Zr5ScGaTe2 (Amm2)

This crystal was built from Sc6FeTe2 (P-62m) by replacing Fe by Ga, then replacing 83.3% of the Sc by Zr in an ordered pattern.

How was it computed?
The geometry is from r2SCAN (VASP, 450 eV cutoff) under symmetry constraints. Values from PBEsol (VASP) and the machine-learned potential PET-OMat-S follow a separate relaxation.

Computing times, on virtual CPUs of a shared server
Method | k-points | One run
r2SCAN (VASP) | 5×5×9 | not given
r2SCAN (GPAW) | 5×5×9 | 4.7 min on 8 CPUs
PBEsol (VASP) | 5×5×9 | not given
SCAN (VASP) | 5×5×9 | not given
PET-OMat-S | n/a | under 1 s on 1 CPU
One run is the wall time to compute the 9-atom cell from scratch, at fixed geometry with those k-points, plus any analysis of its bands, orbitals and charges, which differs between methods.

The density of states is a broadened average over interpolated bands, and can be 20% or more from the value at the Fermi level itself.

Where are the atoms?
The crystal is orthorhombic (Amm2). Its primitive cell in fractional coordinates:
a, b, c = 7.594, 7.569, 3.943 Å; α, β, γ = 90°, 90°, 119.89°
Zr 0.2454 0.0027 0.5
Zr 0.7546 0.7573 0.5
Zr 0.5882 0.9932 0
Zr 0.4118 0.4049 0
Zr 0 0.6011 0
Sc 0 0.2424 0.5
Ga 0 0.0027 0
Te 0.3286 0.6621 0.5
Te 0.6714 0.3335 0.5

What is known of its stability?
At 0 K, PET-OMat-S finds no imaginary vibration in a supercell of 18 atoms. Its r2SCAN energy of mixing from Sc6GaTe2 and Zr6GaTe2 in the P-62m structure is −22 meV/atom.

What does the calculation predict?
Method | Formation energy (eV/atom) | Volume per atom (Å³) | Bulk modulus (GPa) | Density of states within 0.4 eV of E_F (states/eV per atom)
r2SCAN | −0.741 | 21.83 | n/a | 0.46
PBEsol | −0.707 | 21.14 | n/a | 0.54
PET-OMat-S | −0.621 | 21.92 | 101 | n/a

It has no band gap in r2SCAN, and the states at the Fermi level are mainly Zr d.